Crystal record: Fe5NiGa2 (I4/mmm)

This crystal was modelled from Fe3Ga (Pm-3m) by replacing 16.7% of the Fe by Ni in an ordered pattern.

r2SCAN: meta-GGA DFT, gave the structure
PBEsol: plane-wave DFT, relaxed for itself
PET-OMat-S: machine-learned potential, relaxed for itself

Computing times, on virtual CPUs of a shared AMD EPYC server
Method | k-points | One run
r2SCAN | 9×9×9 | 96 s on 1 CPU
PBEsol | 9×9×9 | 67 s on 1 CPU
HSEsol | 7×7×7 | 1.7 min on 12 CPUs
PET-OMat-S | n/a | under 1 s on 1 CPU
PBEsol+DMFT (w2dynamics) | 8×8×8 | not given
One run is the wall time to compute the 8-atom cell from scratch, at fixed geometry with those k-points, plus any analysis of its bands, orbitals and charges, which differs between methods. DMFT's k-points and times are for primitive cells, which can have fewer atoms, and one run covers its bands and all the iterations of its loop.

r2SCAN tends to overstate a metal's moments. The density of states is a broadened average over interpolated bands, and can be 20% or more from the value at the Fermi level itself. Bulk Fe5NiGa2 was computed with parallel spins. At its relaxed geometry under PBEsol, the lower of two antiparallel starts ends about 85 meV per magnetic atom higher, and no other order was tried. A review of the runs doubts the density of states and spin moment per atom from HSEsol, as the run may have ended in a false, metastable or unconverged electronic or spin state.

Formation energy (eV/atom): r2SCAN gives −0.138, PBEsol gives −0.154, PET-OMat-S gives −0.137
Spin moment per atom (μB): r2SCAN gives 1.58, PBEsol gives 1.46
Volume per atom (Å³): r2SCAN gives 11.98, PBEsol gives 11.55, PET-OMat-S gives 12.07
Bulk modulus (GPa): PBEsol gives 186, PET-OMat-S gives 136
Density of states within 0.4 eV of E_F (states/eV per atom): r2SCAN gives 0.54, PBEsol gives 0.76

It has no band gap in r2SCAN, and the states at the Fermi level are mainly Fe d. Dynamical mean-field theory (PBEsol+DMFT in w2dynamics; U = 6.6 eV and J = 0.82 eV on Fe d; U = 8.5 eV and J = 0.93 eV on Ni d) describes the paramagnet at 600 K. Such results depend on U and J. The paramagnet is a bad metal, in which d electrons of Fe scatter too strongly to form quasiparticles, so it has no mass enhancement. It has unscreened d moments of up to 1.9 μB.

At 0 K, r2SCAN finds no imaginary vibration at the zone centre.

The crystal is tetragonal (I4/mmm). Its primitive cell in JSON:
{"lattice_angstrom": [[3.7719, 0.0, 3.5645], [0.0, 3.5645, 3.5645], [-3.7719, 0.0, 3.5645]], "species": ["Ni", "Fe", "Fe", "Fe", "Fe", "Fe", "Ga", "Ga"], "fractional": [[0.0, 0.5, 0.0], [0.5, 0.5, 0.5], [0.5, 0.0, 0.0], [0.0, 0.0, 0.5], [0.0, 0.5, 0.5], [0.5, 0.5, 0.0], [0.0, 0.0, 0.0], [0.5, 0.0, 0.5]]}